Computed properties of Rh2CoAl4 (R-3m)

This crystal was modelled from Ir2CoAl4 (R-3m) by replacing Ir by Rh.

Our DFT code relaxed the cell in r2SCAN, with our DFT code's soft PAW datasets, plane waves to 500 eV, Gaussian smearing of 0.1 eV. A copy was also relaxed with the hybrid HSE06 (our DFT code) and PBEsol (our DFT code).

Computing times, on virtual CPUs of a shared AMD EPYC server
Method | k-points | One run
r2SCAN (our DFT code) | 10×10×10 | 79 s on 1 CPU
PBEsol (our DFT code) | 10×10×10 | 56 s on 1 CPU
r2SCAN+rVV10 (our DFT code) | 10×10×10 | 94 s on 2 CPUs
HSE06 (our DFT code) | 8×8×8 | 42 s on 6 CPUs
PBEsol+DMFT (w2dynamics) | 10×10×10 | not given
One run is the wall time to compute the 7-atom cell from scratch, at fixed geometry with those k-points, plus any analysis of its bands, orbitals and charges, which differs between methods. DMFT's k-points and times are for primitive cells, which can have fewer atoms, and one run covers its bands and all the iterations of its loop.

The properties listed below are for a state with no moment on Co. HSE06 tends to make a metal's bands too wide and its moments too large, so a GGA is often nearer to measurement. The density of states is a broadened average over interpolated bands, and can be 20% or more from the value at the Fermi level itself.

Property | Method and value
Formation energy (eV/atom) | r2SCAN gives −0.780, HSE06 gives −0.840, PBEsol gives −0.754
Volume per atom (Å³) | r2SCAN gives 14.08, HSE06 gives 13.97, PBEsol gives 14.02
Bulk modulus (GPa) | HSE06 gives 169, PBEsol gives 166
Density of states at E_F (states/eV per atom) | r2SCAN gives 0.54, HSE06 gives 0.42, PBEsol gives 0.57

It has no band gap in r2SCAN. It has none in HSE06 either. RPA@r2SCAN in the program VASP has no result, as it didn't converge within the allowed steps. Dynamical mean-field theory (PBEsol+DMFT in w2dynamics; U = 7.3 eV and J = 0.88 eV on Co d; U = 4.5 eV and J = 0.67 eV on Rh d) describes the paramagnet at 600 K. Such results depend on U and J. The paramagnet is a Fermi liquid. It has a mass enhancement of 1.2 and no large unscreened d moment.

At 0 K, r2SCAN finds no imaginary vibration at the zone centre.

The crystal is trigonal (R-3m). Its primitive cell in JSON:
{"lattice_angstrom": [[2.0697, 3.5848, 0.0], [-2.0697, 3.5848, 0.0], [0.0, -2.3899, 6.6441]], "species": ["Al", "Al", "Al", "Al", "Co", "Rh", "Rh"], "fractional": [[0.1275, 0.1275, 0.3824], [0.8725, 0.8725, 0.6176], [0.3798, 0.3798, 0.1394], [0.6202, 0.6202, 0.8606], [0.0, 0.0, 0.0], [0.2539, 0.2539, 0.7616], [0.7461, 0.7461, 0.2384]]}